Relaxed structures: SnS

In SnS, every S atom was replaced by O, Se or Te. Each began in the structure of SnS, and the atoms and the lattice relaxed within its symmetry.

SnO (Pnma), relaxed in rVV10:
{"group": "Pnma", "cell": {"a": 11.824, "b": 3.427, "c": 3.909}, "sites": [["O", "4c", 0.1923, 0.75, 0.5752], ["Sn", "4c", 0.1363, 0.25, 0.2681]]}

SnSe (Pnma), held on the lattice of SnS, relaxed in rVV10:
{"group": "Pnma", "cell": {"a": 11.519, "b": 4.064, "c": 4.435}, "sites": [["Se", "4c", 0.1424, 0.75, 0.529], ["Sn", "4c", 0.1171, 0.25, 0.0969]]}
